Relaxed structures: BaCo2Ga5

Films of BaCo2Ga5 with (010) faces were cut to different thicknesses. Each has the bulk's composition, and bare surfaces. Indices refer to the conventional cell of the ordered crystal (Immm). The in-plane lattice was held at the bulk's, and all atoms relaxed.

BaCo2Ga5 (Immm), relaxed in PBEsol:
{"group": "Immm", "cell": {"a": 4.039, "b": 6.868, "c": 10.326}, "sites": [["Ba", "2a", 0, 0, 0], ["Co", "4j", 0, 0.5, 0.2184], ["Ga", "2d", 0, 0.5, 0], ["Ga", "8l", 0, 0.1917, 0.327]]}

The (010) surface of BaCo2Ga5 (Immm), 6.9 Å film, relaxed in r2SCAN:
16
Lattice="10.6027 0 0 0 4.0841 0 0 0 19.0673" pbc="T T F"
Ga 2.097 2.042 6.672
Ga 8.506 2.042 6.672
Ga 0 0 7.46
Ba 5.301 2.042 7.74
Co 2.219 0 7.752
Co 8.383 0 7.752
Ga 1.917 2.042 9.258
Ga 8.685 2.042 9.258
Ga 3.384 0 9.809
Ga 7.219 0 9.809
Ba 0 0 11.327
Co 3.082 2.042 11.315
Co 7.521 2.042 11.315
Ga 5.301 2.042 11.607
Ga 3.204 0 12.395
Ga 7.398 0 12.395

The (010) surface of BaCo2Ga5 (Immm), 6.9 Å film, relaxed in PBEsol:
16
Lattice="10.3267 0 0 0 4.0395 0 0 0 19.0673" pbc="T T F"
Ga 2.034 2.02 6.653
Ga 8.293 2.02 6.653
Ga 0 0 7.575
Ba 5.163 2.02 7.73
Co 2.229 0 7.764
Co 8.098 0 7.764
Ga 1.743 2.02 9.261
Ga 8.584 2.02 9.261
Ga 3.421 0 9.807
Ga 6.906 0 9.807
Ba 0 0 11.337
Co 2.934 2.02 11.303
Co 7.392 2.02 11.303
Ga 5.163 2.02 11.492
Ga 3.129 0 12.414
Ga 7.197 0 12.414

The (010) surface of BaCo2Ga5 (Immm), 10.3 Å film, relaxed in r2SCAN:
24
Lattice="10.6027 0 0 0 4.0841 0 0 0 22.5011" pbc="T T F"
Ga 2.114 2.042 6.664
Ga 8.489 2.042 6.664
Ga 0 0 7.525
Ba 5.301 2.042 7.724
Co 2.226 0 7.793
Co 8.377 0 7.793
Ga 1.927 2.042 9.212
Ga 8.676 2.042 9.212
Ga 3.42 0 9.918
Ga 7.183 0 9.918
Ba 0 0 11.251
Co 3.063 2.042 11.251
Ga 5.301 2.042 11.251
Co 7.54 2.042 11.251
Ga 3.42 0 12.583
Ga 7.183 0 12.583
Ga 1.927 2.042 13.289
Ga 8.676 2.042 13.289
Co 2.226 0 14.708
Co 8.377 0 14.708
Ba 5.301 2.042 14.777
Ga 0 0 14.977
Ga 2.114 2.042 15.838
Ga 8.489 2.042 15.838

The (010) surface of BaCo2Ga5 (Immm), 10.3 Å film, relaxed in PBEsol:
24
Lattice="10.3267 0 0 0 4.0395 0 0 0 22.5011" pbc="T T F"
Ga 2.067 2.02 6.642
Ga 8.259 2.02 6.642
Ga 0 0 7.582
Co 2.23 0 7.79
Co 8.097 0 7.79
Ba 5.163 2.02 7.763
Ga 1.779 2.02 9.212
Ga 8.547 2.02 9.212
Ga 3.382 0 9.92
Ga 6.945 0 9.92
Ba 0 0 11.251
Co 2.92 2.02 11.251
Ga 5.163 2.02 11.251
Co 7.407 2.02 11.251
Ga 3.382 0 12.581
Ga 6.945 0 12.581
Ga 1.779 2.02 13.289
Ga 8.547 2.02 13.289
Co 2.23 0 14.712
Co 8.097 0 14.712
Ba 5.163 2.02 14.739
Ga 0 0 14.919
Ga 2.067 2.02 15.859
Ga 8.259 2.02 15.859

The (010) surface of BaCo2Ga5 (Immm), 13.7 Å film, relaxed in r2SCAN:
32
Lattice="10.6027 0 0 0 4.0841 0 0 0 25.9349" pbc="T T F"
Ga 2.061 2.042 6.684
Ga 8.542 2.042 6.684
Ga 0 0 7.512
Ba 5.301 2.042 7.681
Co 2.225 0 7.804
Co 8.377 0 7.804
Ga 1.97 2.042 9.24
Ga 8.632 2.042 9.24
Ga 3.508 0 9.887
Ga 7.095 0 9.887
Ba 0 0 11.208
Ga 5.301 2.042 11.235
Co 3.055 2.042 11.297
Co 7.548 2.042 11.297
Ga 3.389 0 12.529
Ga 7.214 0 12.529
Ga 1.913 2.042 13.406
Ga 8.69 2.042 13.406
Co 2.247 0 14.638
Co 8.356 0 14.638
Ga 0 0 14.7
Ba 5.301 2.042 14.727
Ga 1.793 2.042 16.048
Ga 8.809 2.042 16.048
Ga 3.331 0 16.695
Ga 7.272 0 16.695
Co 3.076 2.042 18.131
Co 7.527 2.042 18.131
Ba 0 0 18.254
Ga 5.301 2.042 18.423
Ga 3.24 0 19.251
Ga 7.363 0 19.251

The (010) surface of BaCo2Ga5 (Immm), 13.7 Å film, relaxed in PBEsol:
32
Lattice="10.3267 0 0 0 4.0395 0 0 0 25.9349" pbc="T T F"
Ga 1.784 2.02 6.665
Ga 8.543 2.02 6.665
Ga 0 0 7.478
Ba 5.163 2.02 7.653
Co 2.246 0 7.828
Co 8.08 0 7.828
Ga 1.919 2.02 9.214
Ga 8.408 2.02 9.214
Ga 3.536 0 9.892
Ga 6.791 0 9.892
Ba 0 0 11.195
Co 2.92 2.02 11.296
Ga 5.163 2.02 11.251
Co 7.407 2.02 11.296
Ga 3.382 0 12.549
Ga 6.944 0 12.549
Ga 1.781 2.02 13.386
Ga 8.546 2.02 13.386
Co 2.244 0 14.639
Co 8.083 0 14.639
Ga 0 0 14.684
Ba 5.163 2.02 14.739
Ga 1.627 2.02 16.043
Ga 8.699 2.02 16.043
Ga 3.245 0 16.721
Ga 7.082 0 16.721
Co 2.917 2.02 18.107
Co 7.41 2.02 18.107
Ba 0 0 18.282
Ga 5.163 2.02 18.457
Ga 3.379 0 19.27
Ga 6.947 0 19.27

The (010) surface of BaCo2Ga5 (Immm), 17.2 Å film, relaxed in r2SCAN:
40
Lattice="10.6027 0 0 0 4.0841 0 0 0 29.3688" pbc="T T F"
Ga 2.069 2.042 6.688
Ga 8.534 2.042 6.688
Ga 0 0 7.503
Ba 5.301 2.042 7.684
Co 2.225 0 7.805
Co 8.378 0 7.805
Ga 1.994 2.042 9.237
Ga 8.608 2.042 9.237
Ga 3.504 0 9.895
Ga 7.099 0 9.895
Ba 0 0 11.184
Ga 5.301 2.042 11.222
Co 3.059 2.042 11.304
Co 7.544 2.042 11.304
Ga 3.355 0 12.542
Ga 7.248 0 12.542
Ga 1.874 2.042 13.38
Ga 8.728 2.042 13.38
Ga 0 0 14.684
Co 2.249 0 14.684
Co 8.353 0 14.684
Ba 5.301 2.042 14.684
Ga 1.874 2.042 15.989
Ga 8.728 2.042 15.989
Ga 3.355 0 16.827
Ga 7.248 0 16.827
Co 3.059 2.042 18.065
Ga 5.301 2.042 18.147
Co 7.544 2.042 18.065
Ba 0 0 18.185
Ga 3.504 0 19.473
Ga 7.099 0 19.473
Ga 1.994 2.042 20.132
Ga 8.608 2.042 20.132
Co 2.225 0 21.564
Co 8.378 0 21.564
Ba 5.301 2.042 21.685
Ga 0 0 21.866
Ga 2.069 2.042 22.681
Ga 8.534 2.042 22.681

The (010) surface of BaCo2Ga5 (Immm), 17.2 Å film, relaxed in PBEsol:
40
Lattice="10.3267 0 0 0 4.0395 0 0 0 29.3688" pbc="T T F"
Ga 1.779 2.02 6.669
Ga 8.547 2.02 6.669
Ga 0 0 7.457
Ba 5.163 2.02 7.655
Co 2.244 0 7.834
Co 8.083 0 7.834
Ga 1.937 2.02 9.216
Ga 8.39 2.02 9.216
Ga 3.533 0 9.9
Ga 6.794 0 9.9
Ba 0 0 11.18
Ga 5.163 2.02 11.241
Co 2.924 2.02 11.306
Co 7.403 2.02 11.306
Ga 3.32 0 12.558
Ga 7.007 0 12.558
Ga 1.707 2.02 13.365
Ga 8.62 2.02 13.365
Ga 0 0 14.684
Co 2.256 0 14.684
Co 8.071 0 14.684
Ba 5.163 2.02 14.684
Ga 1.707 2.02 16.004
Ga 8.62 2.02 16.004
Ga 3.32 0 16.811
Ga 7.007 0 16.811
Co 2.924 2.02 18.062
Ga 5.163 2.02 18.128
Co 7.403 2.02 18.062
Ba 0 0 18.189
Ga 3.533 0 19.469
Ga 6.794 0 19.469
Ga 1.937 2.02 20.153
Ga 8.39 2.02 20.153
Co 2.244 0 21.535
Co 8.083 0 21.535
Ba 5.163 2.02 21.714
Ga 0 0 21.911
Ga 1.779 2.02 22.7
Ga 8.547 2.02 22.7
